Relaxed structures: InGaO3

In InGaO3, every In atom was replaced by Al or Sc. Each began in the structure of InGaO3, and the atoms and the lattice relaxed within its symmetry.

ScGaO3 (R3c), held on the lattice of InGaO3, relaxed in PBEsol (Quantum ESPRESSO):
{"group": "R3c", "cell": {"a": 5.258, "c": 13.778}, "sites": [["Ga", "6a", 0, 0, 0.3561], ["O", "18b", 0.0446, 0.356, 0.4173], ["Sc", "6a", 0, 0, 0.142]]}
